Relaxed structures from a DFT study of S on O's site in In2O3 (Ia-3)

They can include metastable forms and reference structures, such as a clean host or a free molecule. Learned potentials proposed many of the starting structures, and made any amorphous part.

A periodic cell (In32O47S, charge +4), relaxed in DD-RSH-CAM:
80
Lattice="0 0 -10.1568 0 10.1568 0 10.1568 0 0" pbc="T T T"
In 7.597 2.204 -10.097
In 0.011 5.04 -10.134
In 5.095 5.087 -10.148
In 2.592 7.923 -10.101
In 10.151 10.141 -10.13
In 5.102 10.155 -10.149
O 3.663 1.369 -9.282
O 6.508 3.744 -9.168
O 1.442 6.41 -9.166
O 8.745 8.767 -9.22
O 1.016 3.648 -8.84
O 6.083 6.488 -8.809
O 4.134 8.739 -8.79
O 6.427 0.96 -8.737
O 3.751 4.106 -8.749
O 8.825 5.997 -8.734
O 9.174 1.364 -8.618
O 1.323 9.216 -8.641
In 10.134 7.527 -8.053
In 5.123 2.588 -8.006
In 2.998 0.075 -7.753
In 2.261 5.12 -7.651
In 7.91 10.035 -7.707
In 7.295 5.068 -7.616
In 0.07 2.618 -7.303
In 5.117 7.59 -7.31
O 1.469 1.115 -6.544
O 4.221 1.414 -6.508
O 8.838 4.037 -6.453
O 3.794 6.093 -6.507
O 9.194 8.734 -6.492
O 6.382 9.173 -6.492
O 6.064 3.704 -6.415
O 0.992 6.62 -6.369
O 1.469 3.813 -6.079
O 6.559 6.437 -6.053
O 3.379 8.931 -6.007
In 0.857 9.457 -5.767
O 8.749 1.334 -5.576
In 2.777 2.362 -5.304
In 0.011 5.134 -5.089
In 5.153 5.136 -5.064
In 7.6 7.99 -5.093
In 5.014 10.156 -5.068
In 7.528 3.017 -5.004
In 2.661 7.147 -5.023
S 9.494 0.701 -4.356
O 6.342 1.417 -4.084
O 3.738 3.778 -4.134
O 8.827 6.625 -4.046
O 1.477 8.7 -3.95
O 3.457 1.03 -3.76
O 8.652 9.664 -3.814
O 9.227 3.747 -3.692
O 1.414 5.967 -3.66
O 4.171 6.487 -3.704
O 6.061 8.778 -3.732
O 6.452 4.187 -3.613
In 5.049 2.6 -2.863
In 0.19 7.439 -2.749
In 2.92 5.061 -2.503
In 7.978 5.133 -2.5
In 7.101 0.088 -2.443
In 2.289 10.044 -2.449
In 5.12 7.599 -2.171
In 10.017 2.595 -2.099
O 1.331 4.086 -1.416
O 6.446 6.068 -1.393
O 3.792 9.155 -1.381
O 8.745 0.958 -1.298
O 5.982 1.473 -1.31
O 4.1 3.685 -1.348
O 9.223 6.46 -1.302
O 1.016 8.698 -1.263
O 1.347 1.335 -1.201
O 3.68 6.422 -0.962
O 6.501 8.818 -0.963
O 8.697 3.74 -0.916
In 2.545 2.897 -0.052
In 7.612 7.251 -0.003

A periodic cell (In32O47S, charge +3, net moment 1 μB), relaxed in DD-RSH-CAM:
80
Lattice="0 0 -10.1568 0 10.1568 0 10.1568 0 0" pbc="T T T"
In 7.532 2.18 -10.145
In 2.604 2.912 -10.145
In 5.057 5.107 -10.144
In -0.001 5.177 -10.124
In 7.576 7.3 -10.119
In 2.562 7.952 -10.12
In 5.08 10.145 -10.145
In 10.139 10.079 -10.132
O 3.652 1.351 -9.194
O 6.484 3.743 -9.196
O 1.416 6.452 -9.166
O 8.723 8.808 -9.17
O 9.187 1.435 -8.873
O 0.949 3.657 -8.873
O 6.403 0.971 -8.752
O 6.045 6.498 -8.796
O 4.092 8.749 -8.799
O 3.734 4.122 -8.747
O 8.804 6.057 -8.719
O 1.331 9.205 -8.708
In 5.081 2.552 -8.016
In 10.145 7.623 -7.977
In 2.231 5.133 -7.655
In 7.9 10.127 -7.653
In 7.266 5.086 -7.624
In 2.882 10.154 -7.621
In 10.141 2.55 -7.331
In 5.069 7.625 -7.275
O 4.16 1.402 -6.485
O 6.009 3.68 -6.463
O 3.746 6.079 -6.49
O 9.101 8.649 -6.455
O 6.392 9.169 -6.489
O 1.34 1.016 -6.397
O 8.803 4.085 -6.431
O 1.011 6.583 -6.441
O 8.693 1.304 -6.136
O 1.444 3.805 -6.143
O 6.511 6.414 -6.047
O 3.63 8.835 -6.043
In 2.772 2.371 -5.283
In 7.476 2.787 -5.228
In 0.031 5.205 -5.209
In 10.071 9.98 -5.221
In 5.124 5.133 -5.076
In 2.567 7.3 -5.07
In 7.562 7.93 -5.061
In 5.04 10.123 -5.074
O 6.412 1.327 -4.121
O 3.78 3.783 -4.123
O 8.752 6.312 -4.082
O 1.384 8.91 -4.078
S 0.48 2.083 -4.035
O 9.554 3.196 -3.962
O 3.553 1.036 -3.711
O 6.601 4.059 -3.697
O 1.345 6.075 -3.69
O 4.111 6.512 -3.725
O 6.023 8.74 -3.724
O 8.78 9.121 -3.68
In 5.085 2.549 -2.876
In 10.152 7.61 -2.863
In 2.89 5.108 -2.542
In 7.865 5.197 -2.479
In 2.289 10.043 -2.483
In 7.252 10.137 -2.543
In 5.069 7.623 -2.18
In 10.132 2.566 -1.599
O 8.794 0.955 -1.372
O 6.035 1.406 -1.368
O 4.102 3.686 -1.371
O 1.336 4.152 -1.365
O 6.37 6.09 -1.389
O 3.773 9.159 -1.387
O 9.149 6.534 -1.326
O 0.996 8.713 -1.325
O 1.485 1.29 -1.021
O 8.638 3.813 -1.003
O 3.638 6.425 -0.966
O 6.499 8.825 -0.966

A periodic cell (In32O47S, charge +2), relaxed in DD-RSH-CAM:
80
Lattice="0 0 -10.1568 0 10.1568 0 10.1568 0 0" pbc="T T T"
In 5.073 5.09 -10.155
In 7.55 2.164 -10.142
In 2.615 2.902 -10.129
In 0.013 5.154 -10.13
In 7.593 7.284 -10.134
In 2.568 7.933 -10.114
In 5.088 10.138 -10.14
In 10.147 10.061 -10.108
O 3.68 1.346 -9.177
O 6.489 3.728 -9.203
O 1.425 6.433 -9.159
O 8.721 8.791 -9.156
O 9.192 1.418 -8.859
O 0.963 3.646 -8.873
O 6.048 6.493 -8.804
O 4.099 8.743 -8.791
O 6.41 0.962 -8.747
O 3.75 4.119 -8.743
O 8.812 6.061 -8.743
O 1.343 9.161 -8.716
In 5.088 2.543 -7.989
In 10.148 7.615 -7.96
In 2.235 5.121 -7.651
In 7.268 5.086 -7.641
In 7.912 10.128 -7.644
In 2.877 10.155 -7.62
In 10.152 2.543 -7.338
In 5.075 7.621 -7.269
O 1.351 0.992 -6.487
O 6.023 3.684 -6.458
O 8.804 4.103 -6.533
O 3.746 6.081 -6.491
O 6.397 9.169 -6.486
O 4.146 1.416 -6.449
O 1.004 6.572 -6.429
O 9.131 8.684 -6.433
O 8.678 1.316 -6.153
O 1.451 3.805 -6.165
O 6.51 6.418 -6.048
O 3.638 8.831 -6.035
In 2.673 2.327 -5.246
In 7.525 2.822 -5.218
In 0.017 5.165 -5.212
In 10.084 10.072 -5.2
In 5.113 5.118 -5.08
In 2.557 7.303 -5.068
In 7.578 7.939 -5.063
In 5.043 10.137 -5.073
O 6.423 1.338 -4.124
O 9.434 3.363 -4.069
O 3.754 3.766 -4.131
O 8.75 6.326 -4.094
O 1.383 8.936 -4.074
S 0.383 2.174 -3.927
O 3.544 1.027 -3.687
O 6.572 4.074 -3.698
O 1.349 6.082 -3.69
O 4.11 6.503 -3.724
O 6.023 8.746 -3.722
O 8.781 9.133 -3.677
In 5.082 2.546 -2.891
In 10.151 7.614 -2.88
In 2.884 5.091 -2.544
In 7.906 5.153 -2.498
In 2.283 10.043 -2.453
In 7.26 10.14 -2.537
In 5.083 7.607 -2.183
In 0.018 2.511 -1.609
O 6.031 1.398 -1.37
O 4.114 3.674 -1.373
O 6.398 6.066 -1.402
O 3.779 9.143 -1.379
O 8.78 0.911 -1.317
O 1.368 4.147 -1.334
O 9.164 6.514 -1.341
O 0.997 8.691 -1.325
O 8.676 3.776 -1.008
O 3.655 6.414 -0.967
O 6.5 8.808 -0.966
O 1.514 1.246 -0.929

A periodic cell (In32O47S), relaxed in DD-RSH-CAM:
80
Lattice="0 0 -10.1568 0 10.1568 0 10.1568 0 0" pbc="T T T"
In 7.579 2.178 -10.129
In 2.539 2.889 -10.133
In 10.147 5.126 -10.119
In 0.004 10.149 -10.149
O 3.686 1.345 -9.194
O 6.478 3.732 -9.177
O 1.423 6.427 -9.177
O 8.739 8.808 -9.197
O 6.412 0.959 -8.751
O 9.173 1.415 -8.822
O 0.954 3.674 -8.811
O 6.052 6.486 -8.814
O 4.115 8.728 -8.832
O 1.348 9.149 -8.755
O 3.729 4.106 -8.741
O 8.798 6.062 -8.725
In 5.098 2.547 -7.984
In 0.005 7.599 -7.98
In 2.905 10.13 -7.659
In 2.193 5.088 -7.625
In 7.277 5.067 -7.608
In 7.939 10.149 -7.648
In 0.009 2.52 -7.286
In 5.078 7.608 -7.282
O 1.377 0.95 -6.597
O 4.173 1.392 -6.471
O 8.825 4.088 -6.481
O 3.742 6.046 -6.502
O 9.139 8.676 -6.477
O 6.425 9.165 -6.503
O 6.064 3.655 -6.425
O 0.971 6.494 -6.424
O 8.719 1.314 -6.114
O 1.451 3.75 -6.108
O 6.496 6.413 -6.059
O 3.674 8.802 -6.07
In 2.711 2.267 -5.243
In 10.134 10.009 -5.235
In 7.645 2.871 -5.065
In 0.008 5.059 -5.065
In 5.101 5.087 -5.078
In 2.552 7.251 -5.09
In 7.597 7.94 -5.074
In 5.105 10.134 -5.08
O 6.53 1.339 -4.107
O 3.707 3.75 -4.13
O 8.747 6.438 -4.119
O 1.416 8.763 -4.14
S 0.864 1.587 -3.797
O 3.793 0.959 -3.69
O 9.122 3.743 -3.672
O 6.411 4.107 -3.659
O 1.352 6.022 -3.663
O 4.107 6.493 -3.733
O 6.053 8.727 -3.731
O 8.799 9.155 -3.689
In 5.091 2.535 -2.891
In 0.002 7.613 -2.897
In 7.933 5.122 -2.551
In 7.293 0 -2.55
In 2.881 5.064 -2.543
In 2.246 10.117 -2.518
In 5.081 7.61 -2.2
In 10.049 2.669 -1.946
O 8.773 0.984 -1.362
O 6.041 1.413 -1.352
O 4.092 3.662 -1.356
O 6.413 6.059 -1.412
O 0.988 8.731 -1.357
O 3.744 9.166 -1.416
O 1.336 4.162 -1.347
O 9.173 6.512 -1.343
O 3.661 6.421 -0.979
O 6.494 8.812 -0.983
O 1.407 1.353 -0.885
O 8.666 3.797 -0.874
In 5.069 5.079 -0.004
In 7.606 7.28 0
In 2.541 7.948 -0.006
In 5.082 10.153 -0.016

A periodic cell (In32O47S, charge +1, net moment 1 μB), relaxed in DD-RSH-CAM:
80
Lattice="0 0 -10.1568 0 10.1568 0 10.1568 0 0" pbc="T T T"
In 7.562 2.167 -10.129
In 2.57 2.894 -10.13
In 0.004 5.138 -10.113
In 7.598 7.281 -10.145
In 10.153 10.117 -10.131
O 3.679 1.345 -9.19
O 6.484 3.727 -9.182
O 1.427 6.434 -9.172
O 8.734 8.796 -9.183
O 6.404 0.953 -8.753
O 9.177 1.413 -8.834
O 0.961 3.663 -8.831
O 6.055 6.485 -8.808
O 4.108 8.732 -8.823
O 3.743 4.109 -8.745
O 8.807 6.056 -8.724
O 1.345 9.155 -8.748
In 5.095 2.542 -7.989
In 0.004 7.605 -7.973
In 7.92 10.128 -7.654
In 2.223 5.109 -7.643
In 7.281 5.068 -7.615
In 2.897 10.135 -7.649
In 0.013 2.518 -7.301
In 5.079 7.611 -7.281
O 1.372 0.957 -6.563
O 4.166 1.402 -6.461
O 8.829 4.079 -6.477
O 3.755 6.058 -6.496
O 9.136 8.667 -6.457
O 6.415 9.156 -6.493
O 6.056 3.658 -6.436
O 0.996 6.527 -6.425
O 8.698 1.295 -6.141
O 1.476 3.776 -6.142
O 6.511 6.407 -6.055
O 3.662 8.811 -6.061
In 2.705 2.29 -5.245
In 10.113 10.027 -5.225
In 7.597 2.822 -5.142
In 0.045 5.091 -5.133
In 5.121 5.098 -5.076
In 2.564 7.278 -5.08
In 7.592 7.923 -5.066
In 5.075 10.125 -5.075
O 6.484 1.329 -4.113
O 3.747 3.753 -4.131
O 8.752 6.355 -4.099
O 1.41 8.843 -4.114
S 0.672 1.821 -3.893
O 9.228 3.6 -3.751
O 3.691 0.98 -3.692
O 6.51 4.085 -3.674
O 1.357 6.046 -3.676
O 4.114 6.492 -3.729
O 6.044 8.729 -3.728
O 8.793 9.124 -3.685
In 5.091 2.534 -2.889
In 0.004 7.607 -2.887
In 2.888 5.072 -2.542
In 7.927 5.128 -2.506
In 2.226 10.129 -2.509
In 7.282 10.145 -2.547
In 5.074 7.616 -2.192
In 10.102 2.602 -1.796
O 6.037 1.405 -1.36
O 4.104 3.666 -1.364
O 6.406 6.063 -1.406
O 0.983 8.732 -1.355
O 3.736 9.174 -1.418
O 8.773 0.957 -1.343
O 1.348 4.158 -1.337
O 9.174 6.508 -1.337
O 3.659 6.421 -0.976
O 6.492 8.81 -0.979
O 1.439 1.319 -0.909
O 8.667 3.792 -0.914
In 5.072 5.085 0.001
In 2.548 7.951 0.001
In 5.074 10.147 -0.013

A periodic cell (In32O47S, charge +5, atomic moments summing to 0.8 μB), relaxed in r2SCAN:
80
Lattice="0 0 -10.1568 0 10.1568 0 10.1568 0 0" pbc="T T T"
In 5.097 5.088 -10.15
In 0.004 0.012 -10.107
In 7.602 2.21 -10.108
In 0.012 5.048 -10.144
In 2.593 7.923 -10.097
O 3.664 1.383 -9.302
O 6.515 3.749 -9.178
O 1.427 6.419 -9.162
O 8.739 8.776 -9.245
O 1.014 3.643 -8.849
O 6.062 6.506 -8.812
O 4.113 8.752 -8.802
O 6.413 0.964 -8.731
O 3.753 4.119 -8.738
O 8.801 5.959 -8.74
O 9.162 1.371 -8.633
O 1.278 9.241 -8.477
In 10.061 7.5 -8.077
In 5.116 2.593 -8.007
In 3.02 0.13 -7.754
In 2.265 5.132 -7.653
In 7.872 10.021 -7.719
In 7.273 5.05 -7.618
In 0.071 2.616 -7.307
In 5.078 7.594 -7.311
O 1.413 1.108 -6.453
O 4.209 1.429 -6.489
O 3.777 6.081 -6.493
O 9.129 8.739 -6.474
O 6.341 9.176 -6.493
O 6.049 3.668 -6.407
O 8.827 4.018 -6.448
O 0.974 6.76 -6.336
O 1.453 3.859 -6.075
O 6.546 6.408 -6.063
O 3.366 8.92 -6.008
In 0.973 9.244 -5.996
O 8.789 1.231 -5.574
In 2.738 2.371 -5.275
In 5.016 0.001 -5.06
In 5.145 5.113 -5.065
In 0.003 5.152 -5.087
In 7.577 7.951 -5.114
In 7.526 3.007 -5.003
In 2.686 7.144 -4.965
S 9.553 0.641 -4.407
O 6.412 1.395 -4.101
O 3.708 3.793 -4.123
O 8.808 6.593 -4.049
O 1.417 8.776 -3.979
O 8.795 9.627 -3.808
O 3.514 1.045 -3.735
O 9.254 3.662 -3.725
O 4.211 6.494 -3.69
O 6.109 8.78 -3.73
O 6.446 4.178 -3.596
O 1.402 5.99 -3.646
In 5.048 2.588 -2.865
In 0.166 7.491 -2.749
In 2.926 5.073 -2.492
In 7.98 5.127 -2.502
In 2.291 10.063 -2.463
In 7.123 0.086 -2.443
In 5.134 7.606 -2.161
In 10.058 2.625 -2.081
O 8.781 0.958 -1.37
O 1.333 4.115 -1.432
O 6.44 6.058 -1.407
O 3.802 9.16 -1.404
O 5.995 1.49 -1.308
O 4.112 3.678 -1.34
O 9.221 6.491 -1.301
O 1.372 1.348 -1.172
O 1.015 8.726 -1.225
O 3.669 6.423 -0.95
O 6.524 8.83 -0.953
O 8.689 3.756 -0.919
In 2.552 2.912 -0.056
In 5.103 0.004 -0.006
In 7.596 7.244 -0.007
